Relaxed structures from a DFT study of interstitial Mg in AlSb (F-43m)

They can include metastable forms and reference structures, such as a clean host or a free molecule. Learned potentials proposed many of the starting structures, and made any amorphous part.

A periodic cell (Al27MgSb27, charge +2), relaxed in r2SCAN+rVV10:
55
Lattice="9.2372 0 -9.2372 0 9.2372 -9.2372 9.2372 9.2372 0" pbc="T T T"
Al 18.461 18.464 -18.462
Sb 10.754 10.772 -16.934
Sb 13.83 13.864 -16.927
Sb 16.925 16.94 -16.924
Al 9.232 6.182 -15.397
Al 12.278 9.238 -15.401
Sb 10.766 13.87 -13.855
Sb 10.768 7.702 -13.837
Sb 7.675 10.8 -13.844
Sb 13.84 10.787 -13.843
Mg 13.839 13.878 -13.845
Sb 16.928 13.863 -13.833
Sb 13.85 16.944 -13.841
Al 9.235 3.058 -12.277
Al 12.31 6.165 -12.309
Al 15.401 9.239 -12.28
Al 9.231 9.262 -12.348
Al 6.265 6.275 -12.195
Al 12.218 12.247 -12.212
Sb 10.772 4.632 -10.774
Sb 13.839 7.703 -10.769
Sb 4.606 10.8 -10.779
Sb 16.933 10.772 -10.755
Sb 7.675 13.873 -10.776
Sb 13.86 13.869 -10.762
Sb 10.765 16.943 -10.762
Sb 7.765 7.793 -10.679
Sb 10.71 10.747 -10.707
Al 6.174 3.061 -9.217
Al 12.276 3.059 -9.235
Al 9.225 6.112 -9.22
Al 3.054 6.184 -9.22
Al 15.396 6.184 -9.23
Al 6.092 9.259 -9.214
Al 12.35 9.261 -9.227
Al 9.223 12.38 -9.22
Sb 10.686 7.788 -7.759
Sb 7.675 4.63 -7.672
Sb 4.605 7.701 -7.672
Sb 7.736 10.742 -7.737
Sb 13.848 10.798 -7.672
Sb 10.78 13.869 -7.672
Al 12.202 6.279 -6.253
Al 6.17 0.01 -6.165
Al 9.222 3.062 -6.17
Al 6.231 12.242 -6.231
Al 3.078 3.097 -6.137
Al 6.141 6.165 -6.136
Al 9.217 9.259 -6.094
Sb 4.607 4.635 -4.605
Sb 7.676 7.702 -4.604
Sb 10.781 10.798 -4.605
Al 6.141 3.1 -3.074
Al 9.222 6.186 -3.051
Al 3.05 0.008 -3.047

A periodic cell (Al27MgSb27), relaxed in r2SCAN+rVV10:
55
Lattice="9.2372 0 -9.2372 0 9.2372 -9.2372 9.2372 9.2372 0" pbc="T T T"
Sb 10.776 10.776 -16.936
Sb 13.875 13.852 -16.934
Sb 16.938 16.933 -16.938
Al 9.241 12.314 -15.396
Sb 7.695 10.784 -13.862
Sb 13.854 10.796 -13.858
Mg 13.846 13.797 -13.858
Sb 16.941 13.844 -13.888
Sb 13.85 16.95 -13.863
Sb 10.774 7.713 -13.85
Sb 10.78 13.848 -13.836
Al 6.208 6.186 -12.265
Al 12.316 6.169 -12.317
Al 3.079 9.238 -12.311
Al 9.221 9.236 -12.336
Al 12.216 12.18 -12.216
Sb 10.78 4.624 -10.777
Sb 7.718 7.72 -10.76
Sb 13.847 7.714 -10.774
Sb 4.617 10.782 -10.776
Sb 16.933 10.782 -10.781
Sb 13.824 13.85 -10.768
Sb 7.687 13.868 -10.789
Sb 10.776 16.933 -10.775
Sb 10.676 10.711 -10.677
Al 6.157 3.081 -9.239
Al 9.238 6.138 -9.24
Al 3.078 6.168 -9.22
Al 6.145 9.238 -9.25
Al 12.336 9.244 -9.22
Al 3.08 12.313 -9.234
Al 9.243 12.365 -9.232
Sb 7.805 10.712 -7.79
Sb 7.701 4.624 -7.698
Sb 4.629 7.717 -7.698
Sb 10.741 7.743 -7.728
Sb 13.866 10.785 -7.692
Sb 10.793 13.873 -7.681
Al 6.251 12.184 -6.265
Al 6.163 0 -6.162
Al 3.088 3.081 -6.152
Al 0.014 6.163 -6.16
Al 6.162 6.168 -6.16
Al 12.25 6.201 -6.229
Al 3.079 9.235 -6.159
Al 9.258 9.244 -6.132
Sb 4.622 4.635 -4.618
Sb 7.703 7.711 -4.623
Sb 10.79 10.787 -4.607
Al 0.001 3.08 -3.082
Al 6.154 3.079 -3.083
Al 9.228 6.161 -3.076
Al 6.157 9.235 -3.08
Al 6.16 6.164 -0.013
Al 9.235 9.234 -0.004

A periodic cell (Al27MgSb27, atomic moments summing to 0.5 μB), relaxed in r2SCAN+rVV10:
55
Lattice="9.2372 0 -9.2372 0 9.2372 -9.2372 9.2372 9.2372 0" pbc="T T T"
Sb 10.769 10.784 -16.946
Sb 13.865 13.845 -16.941
Sb 16.936 16.945 -16.934
Al 15.406 18.465 -15.403
Sb 10.779 7.709 -13.856
Sb 7.685 10.788 -13.859
Sb 13.855 10.778 -13.857
Mg 13.847 13.806 -13.861
Sb 16.941 13.843 -13.871
Sb 13.852 16.918 -13.86
Sb 10.771 13.848 -13.844
Al 12.32 6.167 -12.32
Al 9.225 9.236 -12.347
Al 12.307 18.464 -12.309
Al 6.237 6.189 -12.24
Al 12.211 12.202 -12.218
Sb 10.788 4.633 -10.786
Sb 13.857 7.707 -10.777
Sb 4.619 10.782 -10.788
Sb 16.941 10.789 -10.77
Sb 13.842 13.842 -10.77
Sb 7.689 13.876 -10.782
Sb 10.774 16.945 -10.779
Sb 7.734 7.741 -10.742
Sb 10.699 10.715 -10.702
Al 6.173 3.068 -9.225
Al 9.241 6.132 -9.238
Al 3.066 6.17 -9.235
Al 6.135 9.236 -9.246
Al 12.345 9.242 -9.228
Al 9.241 12.362 -9.233
Sb 7.778 10.715 -7.769
Sb 7.694 4.634 -7.689
Sb 4.623 7.705 -7.696
Sb 10.733 7.759 -7.739
Sb 13.862 10.786 -7.684
Sb 10.791 13.877 -7.687
Al 6.257 12.203 -6.263
Al 3.084 3.086 -6.154
Al 9.229 3.065 -6.17
Al 0.008 6.167 -6.168
Al 6.162 6.167 -6.154
Al 12.226 6.196 -6.249
Al 3.06 9.232 -6.179
Al 9.249 9.243 -6.123
Sb 4.624 4.63 -4.616
Sb 7.695 7.711 -4.615
Sb 10.794 10.79 -4.613
Al 0.011 3.069 -3.07
Al 6.161 3.083 -3.077
Al 9.227 6.166 -3.068
Al 6.178 9.233 -3.06
Al 3.066 3.063 -0.011
Al 6.172 6.167 -0.004
Al 9.234 9.23 -0.003

A periodic cell (Al27MgSb27, charge -2), relaxed in r2SCAN+rVV10:
55
Lattice="9.2372 0 -9.2372 0 9.2372 -9.2372 9.2372 9.2372 0" pbc="T T T"
Al 15.404 15.423 -18.453
Sb 10.755 10.825 -16.937
Sb 13.868 13.851 -16.933
Sb 16.928 16.978 -16.905
Al 9.245 6.188 -15.375
Al 6.14 9.232 -15.363
Al 12.292 9.251 -15.412
Sb 13.85 10.794 -13.852
Mg 13.821 13.781 -13.862
Sb 16.938 13.847 -13.882
Sb 13.824 16.902 -13.859
Sb 10.775 7.751 -13.833
Sb 7.673 10.801 -13.841
Sb 10.755 13.844 -13.813
Al 9.245 3.108 -12.297
Al 6.202 6.127 -12.253
Al 12.312 6.194 -12.3
Al 9.201 9.248 -12.314
Al 15.407 9.255 -12.282
Al 6.159 12.322 -12.286
Al 12.31 18.46 -12.312
Al 12.184 12.162 -12.207
Sb 10.778 4.674 -10.766
Sb 7.684 7.726 -10.772
Sb 13.851 7.739 -10.751
Sb 4.604 10.786 -10.769
Sb 16.923 10.842 -10.755
Sb 13.798 13.837 -10.759
Sb 7.678 13.903 -10.759
Sb 10.758 16.97 -10.77
Sb 10.66 10.716 -10.654
Al 9.215 0.022 -9.231
Al 6.145 3.106 -9.203
Al 12.298 3.091 -9.245
Al 3.059 6.184 -9.229
Al 9.223 6.174 -9.225
Al 6.149 9.245 -9.248
Al 12.323 9.256 -9.198
Al 9.232 12.383 -9.205
Sb 7.796 10.717 -7.772
Sb 7.682 4.67 -7.675
Sb 4.62 7.732 -7.694
Sb 10.735 7.778 -7.702
Sb 13.859 10.798 -7.664
Sb 10.787 13.912 -7.666
Al 6.256 12.197 -6.267
Al 9.204 3.092 -6.151
Al 12.2 6.141 -6.25
Al 3.069 3.091 -6.138
Al 6.158 6.192 -6.139
Al 9.253 9.265 -6.109
Sb 4.619 4.648 -4.597
Sb 7.689 7.745 -4.598
Sb 10.788 10.809 -4.58
Al 9.21 6.173 -3.062

A periodic cell (Al27MgSb27, charge -1, atomic moments summing to 0.2 μB), relaxed in r2SCAN+rVV10:
55
Lattice="9.2372 0 -9.2372 0 9.2372 -9.2372 9.2372 9.2372 0" pbc="T T T"
Sb 10.773 10.788 -16.941
Sb 13.875 13.847 -16.939
Sb 16.936 16.942 -16.932
Al 15.4 18.468 -15.396
Sb 7.691 10.787 -13.861
Sb 13.855 10.79 -13.857
Mg 13.845 13.784 -13.865
Sb 16.944 13.839 -13.888
Sb 13.848 16.932 -13.864
Sb 10.776 7.721 -13.85
Sb 10.776 13.848 -13.834
Al 6.208 6.158 -12.267
Al 12.315 6.169 -12.317
Al 9.217 9.236 -12.333
Al 6.162 12.312 -12.312
Al 12.315 18.467 -12.315
Al 12.211 12.185 -12.215
Sb 10.783 4.636 -10.778
Sb 7.711 7.719 -10.769
Sb 13.849 7.716 -10.774
Sb 4.617 10.78 -10.778
Sb 16.935 10.796 -10.776
Sb 13.827 13.842 -10.765
Sb 7.688 13.881 -10.783
Sb 10.776 16.942 -10.779
Sb 10.678 10.711 -10.681
Al 6.152 9.235 -9.254
Al 6.163 3.081 -9.229
Al 9.239 6.146 -9.239
Al 3.077 6.169 -9.227
Al 12.332 9.243 -9.22
Al 9.242 12.365 -9.231
Sb 7.803 10.711 -7.787
Sb 7.7 4.638 -7.693
Sb 4.631 7.719 -7.699
Sb 10.747 7.751 -7.723
Sb 13.868 10.784 -7.69
Sb 10.794 13.884 -7.684
Al 6.255 12.184 -6.269
Al 3.083 3.078 -6.156
Al 9.235 3.077 -6.16
Al 0.014 6.163 -6.158
Al 6.166 6.169 -6.156
Al 12.241 6.175 -6.236
Al 3.072 9.234 -6.167
Al 9.259 9.245 -6.133
Sb 4.624 4.632 -4.617
Sb 7.7 7.721 -4.62
Sb 10.792 10.791 -4.606
Al 0.008 3.082 -3.08
Al 9.224 6.162 -3.077
Al 6.166 9.233 -3.071
Al 3.075 3.075 -0.005
Al 6.164 6.164 -0.008
Al 9.232 9.233 -0.004

A periodic cell (Al27MgSb27, charge +1, atomic moments summing to 0.3 μB), relaxed in r2SCAN+rVV10:
55
Lattice="9.2372 0 -9.2372 0 9.2372 -9.2372 9.2372 9.2372 0" pbc="T T T"
Sb 10.76 10.777 -16.928
Sb 13.843 13.865 -16.925
Sb 16.927 16.938 -16.926
Al 9.236 6.176 -15.388
Al 12.294 9.242 -15.389
Sb 10.766 7.712 -13.836
Sb 7.68 10.798 -13.847
Sb 13.841 10.796 -13.843
Sb 10.768 13.867 -13.843
Mg 13.84 13.865 -13.845
Sb 16.929 13.861 -13.847
Sb 13.846 16.955 -13.845
Al 9.229 3.074 -12.289
Al 12.306 6.169 -12.305
Al 15.388 9.241 -12.294
Al 9.226 9.26 -12.332
Al 6.24 6.248 -12.214
Al 12.22 12.229 -12.215
Sb 10.767 4.634 -10.766
Sb 13.836 7.711 -10.766
Sb 4.604 10.796 -10.771
Sb 16.926 10.778 -10.761
Sb 7.676 13.875 -10.775
Sb 13.843 13.866 -10.76
Sb 10.764 16.94 -10.761
Sb 7.74 7.775 -10.706
Sb 10.693 10.744 -10.688
Al 6.162 3.075 -9.222
Al 12.289 3.074 -9.227
Al 9.225 6.134 -9.22
Al 3.062 6.177 -9.215
Al 15.389 6.177 -9.234
Al 18.462 9.234 -9.226
Al 6.112 9.26 -9.219
Al 12.335 9.261 -9.221
Al 9.225 12.374 -9.219
Sb 7.759 10.743 -7.752
Sb 7.682 4.632 -7.677
Sb 4.61 7.711 -7.678
Sb 10.704 7.782 -7.739
Sb 13.851 10.797 -7.676
Sb 10.779 13.875 -7.671
Al 6.164 0.01 -6.159
Al 9.227 3.075 -6.158
Al 12.215 6.254 -6.241
Al 6.227 12.229 -6.232
Al 3.075 3.093 -6.139
Al 6.144 6.17 -6.14
Al 9.224 9.261 -6.108
Sb 4.607 4.637 -4.604
Sb 7.682 7.71 -4.606
Sb 10.776 10.797 -4.598
Al 3.057 0.009 -3.052
Al 6.142 3.094 -3.071
Al 9.219 6.176 -3.059

A periodic cell (Al27MgSb27, charge +2), relaxed in r2SCAN+rVV10:
55
Lattice="9.2372 0 -9.2372 0 9.2372 -9.2372 9.2372 9.2372 0" pbc="T T T"
Sb 13.763 13.778 -16.996
Sb 16.953 16.988 -16.97
Sb 10.752 10.765 -16.878
Mg 15.367 15.381 -15.376
Sb 10.77 7.725 -13.822
Sb 7.7 10.799 -13.823
Sb 13.83 10.771 -13.83
Sb 16.99 13.8 -13.772
Sb 10.764 13.854 -13.831
Sb 13.792 17 -13.793
Al 9.236 9.261 -12.292
Al 12.307 12.321 -12.302
Al 6.156 6.171 -12.224
Sb 10.756 4.662 -10.764
Sb 13.814 7.719 -10.777
Sb 4.646 10.768 -10.763
Sb 10.766 10.803 -10.763
Sb 16.871 10.766 -10.762
Sb 7.687 13.848 -10.769
Sb 13.832 13.853 -10.756
Sb 10.755 16.898 -10.764
Sb 7.712 7.73 -10.745
Al 6.141 3.098 -9.209
Al 3.076 6.157 -9.21
Al 9.207 6.161 -9.2
Al 6.147 9.22 -9.197
Al 12.292 9.256 -9.235
Al 9.221 12.319 -9.227
Sb 7.68 4.623 -7.679
Sb 4.609 7.687 -7.679
Sb 10.757 7.722 -7.703
Sb 7.697 10.776 -7.694
Sb 13.818 10.799 -7.702
Sb 10.76 13.853 -7.697
Al 12.24 6.161 -6.156
Al 6.139 0.089 -6.144
Al 3.066 3.098 -6.146
Al 9.214 3.101 -6.139
Al 6.141 6.15 -6.146
Al 0.053 6.17 -6.137
Al 3.085 9.219 -6.144
Al 9.201 9.214 -6.146
Al 6.145 12.253 -6.141
Sb 4.602 4.622 -4.612
Sb 7.675 7.684 -4.614
Sb 10.757 10.769 -4.645
Al 6.139 3.097 -3.079
Al 3.075 6.156 -3.086
Al 9.205 6.153 -3.081
Al 6.14 9.212 -3.089
Al 2.986 0.071 -2.988
Al 0.065 2.983 -2.975
Al 0.047 0.062 -0.054
Al 2.964 2.975 -0.079
Al 6.122 6.155 -0.06

A periodic cell (Al27MgSb27), relaxed in r2SCAN+rVV10:
55
Lattice="9.2372 0 -9.2372 0 9.2372 -9.2372 9.2372 9.2372 0" pbc="T T T"
Al 15.419 15.43 -18.443
Sb 10.804 10.811 -16.916
Sb 13.875 13.893 -16.901
Sb 16.975 16.98 -16.914
Al 12.343 9.28 -15.369
Al 9.275 12.332 -15.351
Al 15.401 12.334 -15.367
Al 12.324 15.42 -15.361
Al 6.185 9.292 -15.343
Sb 10.83 7.71 -13.858
Sb 7.737 10.837 -13.792
Sb 13.865 10.821 -13.801
Sb 10.807 13.886 -13.805
Sb 16.946 13.872 -13.818
Sb 13.862 16.955 -13.799
Al 7.868 7.842 -13.655
Al 9.258 3.095 -12.286
Al 12.337 6.196 -12.276
Al 15.408 9.275 -12.274
Al 6.183 12.349 -12.263
Al 9.258 15.424 -12.275
Al 6.147 6.151 -12.213
Al 12.367 12.386 -12.249
Mg 9.488 9.438 -12.066
Sb 10.789 4.653 -10.755
Sb 10.801 16.971 -10.75
Sb 7.686 7.715 -10.684
Sb 13.868 7.747 -10.723
Sb 4.628 10.814 -10.743
Sb 16.945 10.82 -10.74
Sb 7.728 13.887 -10.725
Sb 13.868 13.887 -10.682
Sb 10.978 10.982 -10.545
Al 9.269 0.041 -9.23
Al 6.202 3.125 -9.172
Al 12.333 3.121 -9.212
Al 3.116 6.226 -9.188
Al 9.259 6.174 -9.194
Al 6.162 9.289 -9.185
Al 9.29 12.413 -9.151
Al 12.401 9.293 -9.13
Sb 10.804 7.747 -7.667
Sb 7.736 10.829 -7.673
Sb 10.863 13.907 -7.651
Sb 7.744 4.649 -7.627
Sb 4.656 7.752 -7.634
Sb 13.924 10.839 -7.613
Al 0.058 6.15 -6.158
Al 3.136 3.131 -6.093
Al 6.195 6.197 -6.104
Al 9.257 9.276 -6.13
Sb 4.665 4.669 -4.552
Sb 7.728 7.744 -4.568
Sb 10.801 10.82 -4.598
Al 3.084 0.04 -3.047

A periodic cell (Al27MgSb27, atomic moments summing to 0.6 μB), relaxed in r2SCAN+rVV10:
55
Lattice="9.2372 0 -9.2372 0 9.2372 -9.2372 9.2372 9.2372 0" pbc="T T T"
Al 9.252 9.258 -18.437
Al 12.34 12.338 -18.417
Al 15.388 15.411 -18.406
Sb 10.807 10.787 -16.889
Sb 13.857 13.878 -16.854
Sb 16.949 16.962 -16.898
Al 6.143 9.227 -15.358
Al 9.28 12.372 -15.379
Al 18.448 15.367 -15.381
Al 15.382 12.338 -15.297
Al 12.324 15.408 -15.297
Sb 10.856 7.618 -13.899
Sb 7.623 10.867 -13.851
Sb 16.929 13.884 -13.763
Sb 13.871 16.947 -13.762
Sb 13.824 10.805 -13.75
Sb 10.801 13.862 -13.743
Mg 10.498 10.476 -13.519
Al 8.342 8.341 -13.139
Al 9.242 3.092 -12.252
Al 3.076 9.251 -12.252
Al 15.399 9.253 -12.25
Al 6.152 6.166 -12.189
Al 12.343 6.155 -12.215
Al 6.13 12.355 -12.213
Al 9.236 15.412 -12.245
Al 12.288 12.305 -12.082
Sb 10.78 4.629 -10.707
Sb 7.692 7.701 -10.662
Sb 13.857 7.73 -10.701
Sb 10.628 10.664 -10.741
Sb 4.615 10.792 -10.713
Sb 16.93 10.809 -10.706
Sb 7.698 13.878 -10.699
Sb 13.857 13.868 -10.668
Sb 10.792 16.94 -10.708
Al 3.078 6.165 -9.153
Al 9.277 6.18 -9.165
Al 6.188 9.296 -9.178
Al 12.284 9.281 -9.205
Al 9.243 12.301 -9.198
Al 6.159 3.085 -9.141
Sb 4.7 7.69 -7.681
Sb 10.77 13.837 -7.662
Sb 7.709 4.657 -7.636
Sb 10.803 7.716 -7.615
Sb 7.698 10.821 -7.601
Sb 13.835 10.778 -7.643
Al 3.178 9.229 -6.178
Al 3.081 3.093 -6.103
Al 6.183 6.176 -6.074
Al 9.244 9.254 -6.097
Sb 4.621 4.639 -4.559
Sb 10.782 10.797 -4.555
Sb 7.711 7.723 -4.546

A periodic cell (Al64MgSb64, charge +1, atomic moments summing to 0.3 μB), relaxed in r2SCAN+rVV10:
129
Lattice="-12.3163 0 12.3163 0 12.3163 12.3163 -12.3163 12.3163 0" pbc="T T T"
Al -6.142 6.138 0.016
Al -9.25 9.244 0.022
Al -6.149 3.073 3.077
Al -3.081 6.142 3.083
Al -9.234 6.154 3.088
Al -12.315 9.233 3.08
Al -6.161 9.228 3.09
Al -9.242 12.308 3.084
Al -12.322 15.379 3.074
Sb -4.621 4.609 4.624
Sb -7.697 7.687 4.625
Sb -10.775 10.765 4.62
Sb -13.855 13.843 4.618
Al -6.138 0.01 6.141
Al -0.013 6.14 6.145
Al -15.374 9.243 6.144
Al -9.25 15.375 6.147
Al -9.232 3.077 6.162
Al -6.159 6.149 6.16
Al -12.306 6.152 6.159
Al -9.236 9.227 6.158
Al -3.088 9.227 6.162
Al -12.312 12.308 6.153
Al -6.162 12.301 6.161
Al -15.389 15.389 6.151
Sb -7.695 4.611 7.697
Sb -10.77 7.687 7.697
Sb -4.623 7.687 7.697
Sb -13.847 10.772 7.702
Sb -7.698 10.762 7.698
Sb -10.777 13.847 7.703
Sb -16.932 13.859 7.695
Sb -13.861 16.932 7.699
Al -12.316 3.071 9.243
Al -6.161 3.075 9.233
Al -15.381 6.138 9.25
Al -9.234 6.149 9.233
Al -3.086 6.153 9.235
Al -12.307 9.227 9.233
Al -6.158 9.227 9.236
Al -15.369 12.339 9.222
Al -9.235 12.302 9.235
Al -3.084 12.308 9.243
Al -12.338 15.372 9.226
Al -6.147 15.378 9.249
Al -9.252 0.005 9.254
Al -0.018 9.244 9.251
Al -18.385 9.317 9.327
Al -9.324 18.379 9.33
Sb -10.771 4.61 10.772
Sb -13.851 7.697 10.776
Sb -7.697 7.687 10.77
Sb -16.874 10.846 10.835
Sb -10.777 10.768 10.775
Sb -4.62 10.764 10.775
Sb -7.704 13.848 10.775
Sb -20.016 13.856 10.775
Sb -13.856 13.857 10.787
Sb -16.939 16.928 10.769
Sb -10.85 16.875 10.846
Sb -13.866 20.006 10.773
Al -12.313 6.143 12.312
Al -6.159 6.152 12.306
Al -15.377 9.223 12.334
Al -9.233 9.227 12.305
Al -18.489 12.338 12.34
Al -12.31 12.312 12.311
Al -6.152 12.308 12.31
Al -21.56 15.388 12.318
Al -15.399 15.4 12.314
Al -9.226 15.376 12.335
Al -3.074 15.379 12.32
Al -12.343 18.489 12.343
Al -15.394 21.549 12.315
Al -12.323 24.627 12.323
Sb -10.777 7.698 13.849
Sb -7.702 10.772 13.846
Sb -20.011 16.93 13.848
Sb -16.937 20.006 13.844
Sb -13.856 4.61 13.854
Sb -16.933 7.698 13.863
Sb -20.008 10.772 13.866
Sb -13.857 10.786 13.855
Sb -23.091 13.844 13.856
Sb -4.618 13.844 13.855
Sb -16.927 13.856 13.857
Sb -10.786 13.859 13.855
Sb -13.856 16.927 13.856
Sb -7.699 16.93 13.863
Sb -10.774 20.006 13.867
Sb -13.854 23.08 13.855
Al -9.253 6.136 15.378
Al -12.336 9.223 15.375
Al -6.142 9.245 15.375
Al -15.402 12.312 15.402
Al -9.221 12.339 15.371
Al -18.487 15.372 15.375
Al -12.314 15.4 15.4
Al -15.369 18.489 15.369
Al -15.387 24.626 15.388
Sb -13.86 7.697 16.935
Sb -16.935 10.769 16.937
Sb -10.838 10.845 16.873
Sb -20.009 13.846 16.936
Sb -13.858 13.858 16.928
Sb -7.695 13.858 16.936
Sb -23.098 16.925 16.931
Sb -16.865 16.875 16.863
Sb -10.77 16.928 16.939
Sb -20.014 20.008 16.919
Sb -13.844 20.005 16.937
Sb -16.929 23.088 16.931
Al -9.323 9.321 18.382
Al -18.387 18.379 18.384
Al -12.341 12.338 18.491
Al -15.378 15.375 18.487
Sb -13.864 10.771 20.01
Sb -16.937 13.847 20.009
Sb -10.773 13.855 20.016
Sb -20.016 16.933 20.013
Sb -13.848 16.93 20.012
Sb -23.098 20.01 20.015
Mg -20.016 20.012 20.013
Sb -16.925 20.009 20.012
Sb -20.01 23.106 20.012
Sb -13.855 13.845 23.091
Sb -16.931 16.926 23.097
Sb -20.013 20.009 23.107
Sb -23.097 23.087 23.099

A periodic cell (Al64MgSb64, charge +2), relaxed in r2SCAN+rVV10:
129
Lattice="-12.3163 0 12.3163 0 12.3163 12.3163 -12.3163 12.3163 0" pbc="T T T"
Al -0.012 0.004 0.013
Al -6.128 6.132 0.015
Al -9.253 9.259 0.01
Al -3.065 0.001 3.066
Al -6.145 3.075 3.08
Al -0.012 3.054 3.065
Al -3.078 6.14 3.079
Al -9.23 6.16 3.088
Al -12.31 9.239 3.083
Al -6.158 9.232 3.091
Al -9.242 12.309 3.083
Sb -4.618 4.615 4.621
Sb -7.692 7.694 4.624
Sb -10.772 10.77 4.623
Sb -13.855 13.845 4.621
Al -6.129 0.011 6.131
Al -3.076 3.075 6.148
Al -0.012 6.134 6.129
Al -15.384 9.255 6.14
Al -9.265 15.383 6.135
Al -9.231 3.086 6.161
Al -12.305 6.157 6.161
Al -6.155 6.153 6.157
Al -9.234 9.23 6.158
Al -3.089 9.232 6.159
Al -12.313 12.307 6.153
Al -6.164 12.306 6.164
Sb -7.691 4.619 7.695
Sb -10.769 7.692 7.697
Sb -4.623 7.694 7.694
Sb -13.849 10.768 7.703
Sb -7.698 10.768 7.697
Sb -10.772 13.847 7.7
Sb -16.935 13.861 7.699
Sb -13.86 16.94 7.695
Al -12.312 3.074 9.246
Al -6.157 3.085 9.235
Al -9.233 6.151 9.233
Al -3.086 6.161 9.231
Al -12.304 9.228 9.234
Al -6.159 9.231 9.234
Al -15.365 12.342 9.217
Al -9.234 12.303 9.233
Al -3.084 12.31 9.243
Al -12.334 15.377 9.212
Al -9.257 0.007 9.26
Al -15.38 6.128 9.266
Al -18.363 9.341 9.342
Al -0.009 9.262 9.256
Al -6.14 15.386 9.26
Al -9.334 18.388 9.334
Sb -10.772 4.617 10.772
Sb -13.847 7.697 10.775
Sb -7.699 7.694 10.769
Sb -10.775 10.772 10.773
Sb -4.623 10.77 10.772
Sb -7.7 13.848 10.77
Sb -20.011 13.86 10.771
Sb -13.851 13.865 10.785
Sb -16.936 16.94 10.772
Sb -10.836 16.876 10.838
Sb -13.86 20.014 10.766
Sb -16.859 10.85 10.853
Al -9.246 3.075 12.313
Al -12.315 6.14 12.314
Al -6.162 6.159 12.306
Al -15.367 9.213 12.343
Al -9.235 9.23 12.303
Al -3.083 9.239 12.31
Al -18.494 12.344 12.345
Al -12.307 12.314 12.307
Al -6.153 12.309 12.312
Al -15.401 15.406 12.311
Al -9.21 15.377 12.335
Al -3.067 15.37 12.327
Al -12.336 18.5 12.337
Sb -10.776 7.698 13.846
Sb -7.705 10.771 13.847
Sb -20.016 16.938 13.848
Sb -16.944 20.013 13.85
Sb -13.855 4.609 13.854
Sb -16.934 7.699 13.865
Sb -20.007 10.771 13.863
Sb -13.856 10.795 13.856
Sb -23.087 13.846 13.854
Sb -4.621 13.844 13.855
Sb -16.928 13.866 13.861
Sb -10.785 13.866 13.851
Sb -13.855 16.932 13.854
Sb -7.694 16.938 13.863
Sb -10.765 20.014 13.861
Sb -13.854 23.079 13.854
Al -9.267 6.131 15.38
Al -12.343 9.214 15.367
Al -6.141 9.259 15.383
Al -15.405 12.315 15.404
Al -9.216 12.345 15.366
Al -18.502 15.377 15.378
Al -12.312 15.406 15.4
Al -15.374 18.497 15.373
Sb -13.864 7.699 16.935
Sb -16.939 10.776 16.94
Sb -10.853 10.852 16.858
Sb -20.016 13.85 16.943
Sb -13.863 13.866 16.927
Sb -7.697 13.861 16.938
Sb -23.109 16.919 16.92
Sb -16.875 16.875 16.875
Sb -10.77 16.936 16.937
Sb -20.024 20.015 16.93
Sb -13.849 20.011 16.942
Sb -16.922 23.097 16.922
Al -9.34 9.35 18.367
Al -18.383 18.382 18.38
Al -12.345 12.346 18.494
Al -15.379 15.376 18.502
Sb -13.863 10.773 20.008
Sb -16.945 13.851 20.015
Sb -10.768 13.859 20.012
Sb -20.022 16.937 20.014
Sb -13.847 16.936 20.015
Sb -23.095 20.02 20.003
Mg -20.017 20.025 20.012
Sb -16.93 20.01 20.023
Sb -20.005 23.097 20.014
Sb -13.854 13.846 23.087
Sb -16.922 16.917 23.107
Sb -20.001 20.015 23.097
Sb -23.102 23.102 23.104
